Trigonal BaHfGeCl from first principles

This crystal was modelled from BaHfCCl (R3m; itself made from La2CCl by substitution) by replacing C by Ge.

How was it computed?
The geometry is from PBE (Quantum ESPRESSO, 45 Ry cutoff) under symmetry constraints. Values from the machine-learned potential PET-MAD-S 1.6 follow a separate relaxation.

Computing times, on virtual CPUs of a shared server
Method | k-points | One run
PBE (Quantum ESPRESSO) | 11×11×11 | 1.9 min on 6 CPUs
revTPSS (VASP) | 11×11×11 | not given
PET-MAD-S 1.6 | n/a | under 1 s on 1 CPU
One run is the wall time to compute the 4-atom cell from scratch, at fixed geometry with those k-points, plus any analysis of its bands, orbitals and charges, which differs between methods.

The density of states is a broadened average over interpolated bands, and can be 20% or more from the value at the Fermi level itself. The Fermi velocity is from interpolated bands, which at times puts it 10 to 20% too low.

Where are the atoms?
{"space_group": "R3m (No. 160, hexagonal axes)", "abc_angstrom": [4.161, 4.161, 21.908], "angles": [90, 90, 120], "sites": [["Ge", "3a", 0, 0, 0.5186], ["Cl", "3a", 0, 0, 0.9856], ["Ba", "3a", 0, 0, 0.7567], ["Hf", "3a", 0, 0, 0.2391]]}

What does the calculation predict?
Method | Formation energy (eV/atom) | Volume per atom (Å³) | Density of states at E_F (states/eV per atom) | Mean Fermi velocity (10⁵ m/s)
PBE | −0.794 | 27.38 | 0.62 | 3.5
PET-MAD-S 1.6 | −0.959 | 26.69 | n/a | n/a

It has no band gap in PBE.

What is known of its stability?
At 0 K, PET-MAD-S 1.6 finds it unstable against strain.